Relaxed structures: CuCoCl3I

In CuCoCl3I, every Cu atom was replaced by Mg, Mn or Fe. Each began in the structure of CuCoCl3I, and the atoms and the lattice relaxed within its symmetry.

FeCoCl3I (P1), spin-polarized, relaxed in r2SCAN (GPAW):
6
Lattice="5.6227 -0.0199 0.0565 -0.0024 5.8345 0.017 2.8276 2.5956 5.3903" pbc="T T T"
Cl 4.229 4.515 1.34
Cl 1.392 1.233 1.365
Co 2.826 5.779 2.611
Cl 4.111 7.138 3.928
I 6.931 4.178 4.054
Fe 2.869 2.582 5.363

FeCoCl3I (P1), held on the lattice of CuCoCl3I, spin-polarized, relaxed in PBEsol (our DFT code):
6
Lattice="5.5786 -0.0141 -0.0262 0.0038 5.7954 -0.0169 2.7395 2.5528 4.9973" pbc="T T T"
Cl 4.147 4.5 1.115
Cl 1.375 1.235 1.245
Co 2.79 5.736 2.366
I 6.871 4.148 3.643
Cl 4.041 7.033 3.671
Fe 2.754 8.326 4.974
